Crystal record: Hf2Ga2C (R-3m)

This crystal was built from Zr2In2C (R-3m) by replacing Zr by Hf, then replacing In by Ga.

How was it computed?
The geometry is from PBEsol (our DFT code, 420 eV cutoff) under symmetry constraints. Values from the hybrid HSE06 (our DFT code), the machine-learned potential PET-MAD-S 1.6 and rMS-RPBEl (VASP) follow a separate relaxation.

Computing times, on virtual CPUs of a shared AMD EPYC server
Method | k-points | One run
PBEsol (our DFT code) | 15×15×15 | 72 s on 1 CPU
rMS-RPBEl (VASP) | 15×15×15 | not given
r2SCAN (our DFT code) | 15×15×15 | 88 s on 1 CPU
HSE06 (our DFT code) | 12×12×12 | 38 s on 16 CPUs
PET-MAD-S 1.6 | n/a | under 1 s on 1 CPU
One run is the wall time to compute the 5-atom cell from scratch, at fixed geometry with those k-points, plus any analysis of its bands, orbitals and charges, which differs between methods.

PBEsol: This metal's shear constants change too much with the k-mesh or smearing to give. The formation energy's elemental references include diamond-cubic C. HSE06 tends to make a metal's bands too wide and its moments too large, so a GGA is often nearer to measurement. rMS-RPBEl is a regularised meta-GGA “made simple”, meant for molecules on metals. The density of states is a broadened average over interpolated bands, and can be 20% or more from the value at the Fermi level itself.

Where are the atoms?
The crystal is trigonal, R-3m (No. 166, hexagonal axes), with a = 3.232 Å, c = 28.169 Å. Its sites are C 3a (0, 0, 0); Hf 6c (0, 0, 0.2895); Ga 6c (0, 0, 0.4567).

What is known of its stability?
At 0 K, PBEsol finds no imaginary vibration at the zone centre, though PET-MAD-S 1.6 finds it unstable, with imaginary vibration in a supercell of 80 atoms (down to 43i cm⁻¹).

What does the calculation predict?
Formation energy (eV/atom): PBEsol gives −0.593, HSE06 gives −0.625, PET-MAD-S 1.6 gives −0.662, rMS-RPBEl gives −0.594
Volume per atom (Å³): PBEsol gives 16.99, HSE06 gives 17.47, PET-MAD-S 1.6 gives 17.21, rMS-RPBEl gives 17.37
Bulk modulus (GPa): PBEsol gives 122, PET-MAD-S 1.6 gives 112
Density of states at E_F (states/eV per atom): PBEsol gives 0.44, HSE06 gives 0.32, rMS-RPBEl gives 0.42
Highest phonon at Γ (cm⁻¹): PBEsol gives 632, HSE06 gives 633, PET-MAD-S 1.6 gives 602

It has no band gap in PBEsol, and the states at the Fermi level are mainly Hf d and Ga p. It has none in HSE06 either.